Trigonal ScInAl2O6 from first principles

The starting structure is that of InGaO3 (P6_3/mmc), with Ga replaced by Al and half of the In replaced by Sc in one ordered arrangement.

Method
Structure relaxed by PBEsol in the program VASP. Relaxed separately: the machine-learned potential SevenNet-l3i5.

Properties
Band gap (eV): PBEsol gives 2.90
Formation energy (eV/atom): PBEsol gives −2.878, SevenNet-l3i5 gives −2.768
Volume per atom (Å³): PBEsol gives 10.64, SevenNet-l3i5 gives 10.91
Mean static permittivity: PBEsol gives 13.3
Bulk modulus (GPa): PBEsol gives 202, SevenNet-l3i5 gives 186
Harmonic-mean electron mass (m_e): PBEsol gives 0.433
Harmonic-mean hole mass (m_e): PBEsol gives 1.57
Mean electronic permittivity: PBEsol gives 4.03
Shear modulus (GPa): PBEsol gives 97, SevenNet-l3i5 gives 91
Highest TO phonon at Γ (cm⁻¹): PBEsol gives 774, SevenNet-l3i5 gives 737

In PBEsol the gap is indirect; the valence edge is mainly O p; the conduction edge is mainly O s, In s and O p.

Stability
At 0 K, PBEsol finds no imaginary vibration at the zone centre.

Structure
The crystal is trigonal (P-3m1). Its primitive cell in POSCAR format:
ScInAl2O6
1.0
3.2405 0 0
-1.6202 2.8063 0
0 0 11.6949
O Al Sc In
6 2 1 1
Direct
0.3333 0.6667 0.4146
0.6667 0.3333 0.9058
0.6667 0.3333 0.5854
0.3333 0.6667 0.0942
0 0 0.2562
0 0 0.7438
0.6667 0.3333 0.7444
0.3333 0.6667 0.2556
0 0 0.5
0 0 0

Sc has 6 O at 2.12 Å; Al has 5 O at 1.86 to 1.89 Å; In has 6 O at 2.17 Å.

Computing times, on virtual CPUs of a shared server
Method | k-points | One run
PBEsol (VASP) | 9×9×2 | 2.5 min on 1 CPU
SevenNet-l3i5 | n/a | under 1 s on 1 CPU
One run is the wall time to compute the 10-atom cell from scratch, at fixed geometry with those k-points, plus any analysis of its bands, orbitals and charges, which differs between methods.